Relaxed structures: ScInAl2O6

A uniaxial stress strained ScInAl2O6 along [11-20]. Positive strain is tensile. The atoms and the rest of the lattice relaxed, so that the only stress is the imposed one.

ScInAl2O6 (P-3m1), -2% uniaxial strain along [11-20], relaxed in PBEsol (VASP):
{"group": "C2/m", "cell": {"a": 5.651, "b": 3.176, "c": 11.764, "beta": 90.02}, "sites": [["Al", "4i", 0.1649, 0.5, 0.2445], ["In", "2c", 0, 0, 0.5], ["O", "4i", 0.0048, 0, 0.756], ["O", "4i", 0.1682, 0.5, 0.0858], ["O", "4i", 0.169, 0.5, 0.4054], ["Sc", "2a", 0, 0, 0]]}

ScInAl2O6 (P-3m1), -1% uniaxial strain along [11-20], relaxed in PBEsol (VASP):
{"group": "C2/m", "cell": {"a": 5.632, "b": 3.208, "c": 11.729, "beta": 90.01}, "sites": [["Al", "4i", 0.1658, 0.5, 0.2444], ["In", "2c", 0, 0, 0.5], ["O", "4i", 0.0024, 0, 0.7561], ["O", "4i", 0.1674, 0.5, 0.0856], ["O", "4i", 0.1678, 0.5, 0.4056], ["Sc", "2a", 0, 0, 0]]}

ScInAl2O6 (P-3m1), +1% uniaxial strain along [11-20], relaxed in PBEsol (VASP):
{"group": "C2/m", "cell": {"a": 5.593, "b": 3.273, "c": 11.659, "beta": 90.01}, "sites": [["Al", "4i", 0.1677, 0.5, 0.7557], ["In", "2c", 0, 0, 0.5], ["O", "4i", 0.0025, 0, 0.7563], ["O", "4i", 0.1656, 0.5, 0.594], ["O", "4i", 0.1659, 0.5, 0.9149], ["Sc", "2a", 0, 0, 0]]}

ScInAl2O6 (P-3m1), +2% uniaxial strain along [11-20], relaxed in PBEsol (VASP):
{"group": "C2/m", "cell": {"a": 5.574, "b": 3.305, "c": 11.624, "beta": 90.01}, "sites": [["Al", "4i", 0.1689, 0.5, 0.7557], ["In", "2c", 0, 0, 0.5], ["O", "4i", 0.0052, 0, 0.7565], ["O", "4i", 0.1645, 0.5, 0.5938], ["O", "4i", 0.1652, 0.5, 0.9151], ["Sc", "2a", 0, 0, 0]]}

ScInAl2O6 (P-3m1), +2% uniaxial strain along [11-20], other dimensions held, relaxed in PBEsol (VASP):
{"group": "C2/m", "cell": {"a": 5.613, "b": 3.305, "c": 11.695, "beta": 90.0}, "sites": [["Al", "4i", 0.1684, 0.5, 0.7557], ["In", "2c", 0, 0, 0.5], ["O", "4i", 0.0039, 0, 0.7564], ["O", "4i", 0.1652, 0.5, 0.5938], ["O", "4i", 0.1657, 0.5, 0.915], ["Sc", "2a", 0, 0, 0]]}
